Relaxed structures: Na2Pd3O4

In Na2Pd3O4, one Pd atom in 12 (site 2 of 2) was replaced by Fe, Cu or Ga. All runs used one cell of 36 atoms, in which the atoms and the lattice relaxed.

Na2Pd3O4 (Immm), relaxed in PBEsol:
{"group": "Immm", "cell": {"a": 3.048, "b": 5.428, "c": 13.203}, "sites": [["Na", "4j", 0, 0.5, 0.2981], ["O", "8l", 0, 0.2542, 0.1142], ["Pd", "2a", 0, 0, 0], ["Pd", "4i", 0, 0, 0.3949]]}

Fe substituting for Pd (site 2 of 2) in Na2Pd3O4 (Immm), 1 in 12, spin-polarized, relaxed in PBEsol:
{"group": "Fmm2", "cell": {"a": 6.081, "b": 10.86, "c": 26.382}, "sites": [["Fe", "4a", 0, 0, 0.4531], ["Na", "8c", 0, 0.2477, 0.8994], ["Na", "8c", 0, 0.2494, 0.1007], ["Na", "8d", 0.2492, 0, 0.1494], ["Na", "8d", 0.2497, 0, 0.3513], ["O", "8c", 0, 0.1269, 0.3073], ["O", "8c", 0, 0.1269, 0.6928], ["O", "8c", 0, 0.1269, 0.8072], ["O", "8c", 0, 0.127, 0.1929], ["O", "16e", 0.243, 0.1195, 0.4424], ["O", "16e", 0.2495, 0.1231, 0.5567], ["Pd", "4a", 0, 0, 0.0522], ["Pd", "4a", 0, 0, 0.2501], ["Pd", "4a", 0, 0, 0.5521], ["Pd", "4a", 0, 0, 0.7501], ["Pd", "4a", 0, 0, 0.946], ["Pd", "8b", 0.25, 0.25, 0.1974], ["Pd", "8b", 0.25, 0.25, 0.3026], ["Pd", "8b", 0.25, 0.25, 0.4992]]}

Fe substituting for Pd (site 2 of 2) in Na2Pd3O4 (Immm), 1 in 12, spin-polarized, relaxed in r2SCAN:
{"group": "Fmm2", "cell": {"a": 6.098, "b": 10.935, "c": 26.27}, "sites": [["Fe", "4a", 0, 0, 0.4516], ["Na", "8c", 0, 0.2475, 0.8996], ["Na", "8c", 0, 0.2495, 0.1007], ["Na", "8d", 0.2493, 0, 0.1494], ["Na", "8d", 0.2498, 0, 0.8511], ["O", "8c", 0, 0.1266, 0.308], ["O", "8c", 0, 0.1266, 0.6919], ["O", "8c", 0, 0.1267, 0.8079], ["O", "8c", 0, 0.1267, 0.192], ["O", "16e", 0.2446, 0.1206, 0.4418], ["O", "16e", 0.2496, 0.1234, 0.5575], ["Pd", "4a", 0, 0, 0.053], ["Pd", "4a", 0, 0, 0.2501], ["Pd", "4a", 0, 0, 0.5531], ["Pd", "4a", 0, 0, 0.75], ["Pd", "4a", 0, 0, 0.9455], ["Pd", "8b", 0.25, 0.25, 0.1965], ["Pd", "8b", 0.25, 0.25, 0.3034], ["Pd", "8b", 0.25, 0.25, 0.4994]]}

Cu substituting for Pd (site 2 of 2) in Na2Pd3O4 (Immm), 1 in 12, spin-polarized, relaxed in PBEsol:
{"group": "Fmm2", "cell": {"a": 6.077, "b": 10.845, "c": 26.27}, "sites": [["Cu", "4a", 0, 0, 0.451], ["Na", "8c", 0, 0.2493, 0.8999], ["Na", "8c", 0, 0.2494, 0.1003], ["Na", "8d", 0.2488, 0, 0.8526], ["Na", "8d", 0.2492, 0, 0.1489], ["O", "8c", 0, 0.1266, 0.3081], ["O", "8c", 0, 0.1268, 0.6927], ["O", "8c", 0, 0.1268, 0.1929], ["O", "8c", 0, 0.1269, 0.8077], ["O", "16e", 0.2444, 0.1197, 0.4424], ["O", "16e", 0.2492, 0.123, 0.5561], ["Pd", "4a", 0, 0, 0.0518], ["Pd", "4a", 0, 0, 0.2505], ["Pd", "4a", 0, 0, 0.5514], ["Pd", "4a", 0, 0, 0.7503], ["Pd", "4a", 0, 0, 0.9466], ["Pd", "8b", 0.25, 0.25, 0.1974], ["Pd", "8b", 0.25, 0.25, 0.3032], ["Pd", "8b", 0.25, 0.25, 0.4987]]}

Cu substituting for Pd (site 2 of 2) in Na2Pd3O4 (Immm), 1 in 12, spin-polarized, relaxed in r2SCAN:
{"group": "Fmm2", "cell": {"a": 6.091, "b": 10.918, "c": 26.14}, "sites": [["Cu", "4a", 0, 0, 0.4503], ["Na", "8c", 0, 0.2482, 0.9], ["Na", "8c", 0, 0.2494, 0.1002], ["Na", "8d", 0.2489, 0, 0.8523], ["Na", "8d", 0.2493, 0, 0.149], ["O", "8c", 0, 0.1263, 0.3088], ["O", "8c", 0, 0.1265, 0.6919], ["O", "8c", 0, 0.1265, 0.1921], ["O", "8c", 0, 0.1266, 0.8084], ["O", "16e", 0.2424, 0.1195, 0.4417], ["O", "16e", 0.2491, 0.1233, 0.5569], ["Pd", "4a", 0, 0, 0.0526], ["Pd", "4a", 0, 0, 0.2505], ["Pd", "4a", 0, 0, 0.5522], ["Pd", "4a", 0, 0, 0.7502], ["Pd", "4a", 0, 0, 0.9458], ["Pd", "8b", 0.25, 0.25, 0.1965], ["Pd", "8b", 0.25, 0.25, 0.304], ["Pd", "8b", 0.25, 0.25, 0.4987]]}

Ga substituting for Pd (site 2 of 2) in Na2Pd3O4 (Immm), 1 in 12, spin-polarized, relaxed in PBEsol:
{"group": "Fmm2", "cell": {"a": 6.083, "b": 10.939, "c": 26.303}, "sites": [["Ga", "4a", 0, 0, 0.0418], ["Na", "8c", 0, 0.2453, 0.6007], ["Na", "8c", 0, 0.2484, 0.3993], ["Na", "8d", 0.2464, 0, 0.3493], ["Na", "8d", 0.2476, 0, 0.6504], ["O", "8c", 0, 0.127, 0.1924], ["O", "8c", 0, 0.1271, 0.8076], ["O", "8c", 0, 0.1275, 0.307], ["O", "8c", 0, 0.1275, 0.693], ["O", "16e", 0.2368, 0.1172, 0.0578], ["O", "16e", 0.2496, 0.1224, 0.9437], ["Pd", "4a", 0, 0, 0.2497], ["Pd", "4a", 0, 0, 0.4478], ["Pd", "4a", 0, 0, 0.5555], ["Pd", "4a", 0, 0, 0.7503], ["Pd", "4a", 0, 0, 0.948], ["Pd", "8b", 0.25, 0.25, 0.0007], ["Pd", "8b", 0.25, 0.25, 0.1972], ["Pd", "8b", 0.25, 0.25, 0.3029]]}

Ga substituting for Pd (site 2 of 2) in Na2Pd3O4 (Immm), 1 in 12, spin-polarized, relaxed in r2SCAN:
{"group": "Fmm2", "cell": {"a": 6.092, "b": 11.021, "c": 26.172}, "sites": [["Ga", "4a", 0, 0, 0.4568], ["Na", "8c", 0, 0.2443, 0.8999], ["Na", "8c", 0, 0.2482, 0.1003], ["Na", "8d", 0.2466, 0, 0.1504], ["Na", "8d", 0.2481, 0, 0.8498], ["O", "8c", 0, 0.1267, 0.3083], ["O", "8c", 0, 0.1268, 0.6916], ["O", "8c", 0, 0.1272, 0.8078], ["O", "8c", 0, 0.1272, 0.1921], ["O", "16e", 0.2339, 0.1164, 0.4413], ["O", "16e", 0.2485, 0.1222, 0.5573], ["Pd", "4a", 0, 0, 0.0534], ["Pd", "4a", 0, 0, 0.2503], ["Pd", "4a", 0, 0, 0.5525], ["Pd", "4a", 0, 0, 0.7497], ["Pd", "4a", 0, 0, 0.9438], ["Pd", "8b", 0.25, 0.25, 0.1962], ["Pd", "8b", 0.25, 0.25, 0.3037], ["Pd", "8b", 0.25, 0.25, 0.4994]]}
